Computed properties of Pb3Sn2Se2Te3 (Imm2)

The starting structure is that of PbTe (Fm-3m), with 2/5 of the Te replaced by Se and 2/5 of the Pb replaced by Sn in one ordered arrangement.

Method
Structure relaxed by PBEsol in the program VASP. Relaxed separately: the machine-learned potential PET-OMat-S.

Computing times, on virtual CPUs of a shared server
Method | k-points | One run
PBEsol (VASP) | 6×6×6 | 3.6 min on 2 CPUs
SCAN (VASP) | 6×6×6 | 10 min on 1 CPU
PET-OMat-S | n/a | under 1 s on 1 CPU
One run is the wall time to compute the 10-atom cell from scratch, at fixed geometry with those k-points, plus any analysis of its bands, orbitals and charges, which differs between methods.

Structure
The crystal is orthorhombic (Imm2). Its primitive cell in POSCAR format:
Pb3Sn2Se2Te3
1.0
-4.4084 0 0
0 6.2718 0
2.2042 -3.1359 -11.0485
Se Sn Te Pb
2 2 3 3
Direct
0.0047 0.0047 0.0093
0.5991 0.5991 0.1982
0.7981 0.2981 0.5963
0.5945 0.0945 0.189
0.1974 0.1974 0.3947
0.8011 0.8011 0.6022
0.399 0.399 0.798
0.1946 0.6946 0.3891
0.4065 0.9065 0.8131
0.005 0.505 0.0101

Properties
Method | Formation energy (eV/atom) | Volume per atom (Å³) | Highest TO phonon at Γ (cm⁻¹)
PBEsol | −0.390 | 30.55 | 135
PET-OMat-S | −0.415 | 32.42 | 132

It has no band gap in PBEsol.

Stability
The polar vibrations of monochalcogenides of Ge, Sn or Pb are sensitive to the pseudopotential, the basis and, with a narrow gap or none, the k-mesh. Under one functional, two programs can differ on them by tens of cm⁻¹, and even on whether the cell is stable, so a difference between methods needn't come from the functional. At 0 K, PBEsol finds it unstable, with imaginary vibration at the zone centre (down to 61i cm⁻¹).